Trigonal TlFeSe2O8 from first principles

The starting structure is Materials Project mp-1208026.

Method
VASP relaxed the atoms and the lattice in PBE+U, with PBE PAW potentials (O, Fe_pv, Se, Tl_d), a 520 eV cutoff, Gaussian smearing of 0.05 eV, U = 5.3 eV on Fe d and 5×5×3 k-points along the computed cell's own vectors. r2SCAN was run once at that geometry, with no U, from the same starting spins. The spins are collinear and spin–orbit coupling is left out, so no moment has an orbital part. An atom's moment is the part within a sphere round it, so the atoms' moments needn't add up to the cell's. In a test, such moments on V to Ni lay typically 0.2 to 0.4 μB from measured ordered moments. In a test, a search of spin orders like the one below ended with antiparallel spins for three in four known antiferromagnets, and with parallel ones for seven in eight ferromagnets.

Computing times, on virtual CPUs of a shared server
Method | k-points | Work | Runs | Total CPU time
PBE+U (VASP) | 5×5×3 | 1 cell of 12 atoms, relaxed | 8 | 72 min
r2SCAN (VASP) | 5×5×3 | 1 cell of 12 atoms, fixed geometry | 1 | 7.6 min
A total includes any relaxation, mostly from another method's geometry, and further runs for band edges, spin states, other properties or references, whose cells and meshes can differ.

A machine-learned potential finds that the relaxed structure, once disturbed, distorts and gains about 36 meV per atom or more. The PBE+U formation energy is against the pure elements, each relaxed by the same method but with no U on Fe. It includes the fitted corrections of Wang et al. (2021) that the Materials Project uses: −0.687 eV for each O and −2.256 eV for each Fe. In a test on known compounds, such values lay typically 0.05 eV per atom from measured enthalpies, and over 0.18 in one case of ten. It doesn't show whether the crystal is stable against other compounds.

Structure
The crystal is trigonal (P321). Its 12-atom cell in extended XYZ format, in Å:
12
Lattice="5.2543 0 0 -2.6272 4.5504 0 0 0 8.6704" pbc="T T T"
O -0.425 1.498 1.304
O 1.542 3.433 1.304
O 1.51 0.381 7.366
O -1.117 4.169 1.304
O 2.202 3.052 7.366
O 4.169 1.117 7.366
O 0 3.034 3.487
O 2.627 1.517 5.183
Fe 0 0 0
Se 0 3.034 1.84
Se 2.627 1.517 6.831
Tl 0 0 4.335

Spin moments in μB, in the same order of atoms:
PBE+U: 0.07 0.07 0.07 0.07 0.07 0.07 0.04 0.04 4.34 0.02 0.02 0.00
r2SCAN: 0.09 0.09 0.09 0.09 0.09 0.09 0.05 0.05 4.17 0.02 0.02 0.00

Results
Property | Method and value
Net spin moment of the 12-atom cell | PBE+U gives 5.00 μB, r2SCAN gives 5.00 μB
Formation energy | PBE+U gives −1.250 eV/atom
Volume | PBE+U gives 17.28 Å³ per atom

In PBE+U the state given has parallel spins, and a gap at the computed k-points. Its spins started with sizes of 5 μB on Fe. The crystal was first relaxed from a start with parallel spins, and two other patterns of signs were then tried at that geometry. The first state is the one given. The nearest other had antiparallel spins that cancel, and lay within 1 meV per atom of Fe of it, above or below. So small a difference leaves the true order open. The relaxation kept the symmetry of the atoms and their starting spins. Any distortions of under 0.02 Å were then averaged out.